Relaxed structures: MgZn5O6

One point defect at a time was put into MgZn5O6: O vacancy (site 2 of 3); Zn vacancy (site 1 of 2); Mg-on-Zn antisite (site 2 of 2). The perfect cell has 36 atoms. Its lattice was held, and the atoms relaxed.

A neutral O vacancy (site 2 of 3) in MgZn5O6 (P31m), 36-atom cell, relaxed in PBE (VASP):
{"group": "R3", "cell": {"a": 9.862, "c": 15.856}, "sites": [["Mg", "9b", 0.0002, 0.6667, 0.0003], ["O", "3a", 0, 0, 0.2074], ["O", "3a", 0, 0, 0.8734], ["O", "9b", 0.0031, 0.6669, 0.2071], ["O", "9b", 0.0037, 0.3365, 0.2064], ["O", "9b", 0.2188, 0.1107, 0.7037], ["O", "9b", 0.2205, 0.7769, 0.7065], ["O", "9b", 0.2209, 0.7762, 0.0424], ["Zn", "3a", 0, 0, 0.0007], ["Zn", "3a", 0, 0, 0.3342], ["Zn", "3a", 0, 0, 0.6539], ["Zn", "9b", 0.0006, 0.3335, 0.0012], ["Zn", "9b", 0.2032, 0.1019, 0.5039], ["Zn", "9b", 0.2214, 0.1106, 0.8313], ["Zn", "9b", 0.2219, 0.444, 0.8332]]}

A neutral Zn vacancy (site 1 of 2) in MgZn5O6 (P31m), 36-atom cell, spin-polarized, relaxed in PBE (VASP):
35
Lattice="5.6938 0 5.2852 -2.8469 4.931 5.2852 -2.8469 -4.931 5.2852" pbc="T T T"
O -0.103 -0.179 1.947
O -1.899 -3.29 4.632
O 0.948 -1.636 4.652
O -1.89 0.003 4.652
O 3.812 0.004 4.653
O -1.903 3.304 4.653
O 0.949 1.644 4.903
Mg -2.84 -4.919 5.289
Zn -0.016 -3.287 5.281
Zn -2.839 -1.657 5.281
Mg -0.004 -0.007 5.273
O 0.203 -3.288 7.216
O -2.949 -1.469 7.216
O 2.839 -1.639 7.298
O -0.007 -0.012 7.295
O -2.839 1.639 7.298
O 2.858 1.642 7.309
O -0.007 3.296 7.309
Zn 0.927 -1.651 7.94
Zn -1.894 -0.022 7.94
Zn 3.814 0.01 7.938
Zn 0.947 1.639 7.915
Zn -1.898 3.308 7.938
O 0.945 -1.632 9.937
O -1.886 0.002 9.937
O 0.943 1.633 9.943
Zn -0.008 -3.286 10.545
Zn -2.842 -1.649 10.545
Mg -0.001 -0.001 10.573
Zn 2.852 1.648 10.558
Zn 0.001 3.294 10.558
O -0.004 -0.008 12.581
Zn 0.964 -1.658 13.226
Zn -1.918 0.006 13.226
Zn 0.949 1.644 13.192

A neutral Mg-on-Zn antisite (site 2 of 2) in MgZn5O6 (P31m), 36-atom cell, relaxed in PBE (VASP):
{"group": "R3", "cell": {"a": 9.862, "c": 15.856}, "sites": [["Mg", "3a", 0, 0, 0.6682], ["Mg", "9b", 0.0013, 0.6673, 0], ["O", "3a", 0, 0, 0.2067], ["O", "3a", 0, 0, 0.5421], ["O", "3a", 0, 0, 0.8724], ["O", "9b", 0, 0.3334, 0.2068], ["O", "9b", 0.0001, 0.667, 0.2075], ["O", "9b", 0.2203, 0.7752, 0.3723], ["O", "9b", 0.2203, 0.7768, 0.7058], ["O", "9b", 0.2213, 0.7774, 0.0398], ["Zn", "3a", 0, 0, 0.3338], ["Zn", "3a", 0, 0, 0.9999], ["Zn", "9b", 0.0012, 0.3338, 0.3343], ["Zn", "9b", 0.2212, 0.1106, 0.4999], ["Zn", "9b", 0.2213, 0.778, 0.4992], ["Zn", "9b", 0.2221, 0.4444, 0.8327]]}
